Computed properties of LuIn2GaN4 (P3m1)

LuIn2GaN4 was derived from ScIn2GaN4 (P3m1; itself made from In3GaN4 by substitution) by replacing Sc by Lu.

How was it computed?
We optimised the atoms and lattice with plane-wave r2SCAN in our DFT code, keeping the symmetry. We then ran the hybrid HSE06 (VASP) on the result.

Computing times, on virtual CPUs of a shared AMD EPYC server
Method | k-points | One run
r2SCAN (our DFT code) | 8×8×2 | 27 s on 1 CPU
MS0 (VASP) | 8×8×2 | not given
LAK (VASP) | 8×8×2 | not given
TPSSh (VASP) | 5×5×1 | not given
HSE06 (VASP) | 5×5×1 | not given
One run is the wall time to compute the 8-atom cell from scratch, at fixed geometry with those k-points, plus any analysis of its bands, orbitals and charges, which differs between methods.

For the thermal conductivity, force constants were fitted to randomly displaced supercells, with k-meshes of their own, for the phonons' Boltzmann equation with three-phonon, four-phonon and isotope scattering. The crystal is perfect, ordered and at its 0 K volume, and conduction and scattering by electrons are left out. With r2SCAN or PBEsol, half of about 90 measured crystals came within a fifth and nine in ten within a factor of 2, not counting the softest and most anharmonic, for which no value is given. A random alloy can conduct several times less than an ordered one, and tens of times less if its masses differ widely. A learned potential lacks long-range dipole forces, and is typically 10 to 25% from DFT.

What does the calculation predict?
Property | r2SCAN | HSE06
Band gap (eV) | 1.03 | 1.71
Formation energy (eV/atom) | −0.589 | n/a
Volume per atom (Å³) | 14.80 | n/a
Mean lattice thermal conductivity at 300 K (W/(m K)) | 37.5 | n/a

In r2SCAN the gap is nearly direct; the valence edge is mainly N p; the conduction edge is mainly N s and In s. MS0 in the program VASP disagrees on the formation energy, giving −0.437 eV/atom. Local-orbital rev-vdW-DF2 in the program CP2K has no result, as it failed a test of convergence.

What is known of its stability?
At 0 K, r2SCAN finds no imaginary vibration at the zone centre.

Where are the atoms?
The crystal is trigonal (P3m1). Its primitive cell in POSCAR format:
LuIn2GaN4
1.0
3.4872 0 0
-1.7436 3.02 0
0 0 11.2438
N Lu Ga In
4 1 1 2
Direct
0 0 0.0745
0 0 0.556
0.3333 0.6667 0.2939
0.3333 0.6667 0.8186
0 0 0.7523
0 0 0.2462
0.3333 0.6667 0.011
0.3333 0.6667 0.4883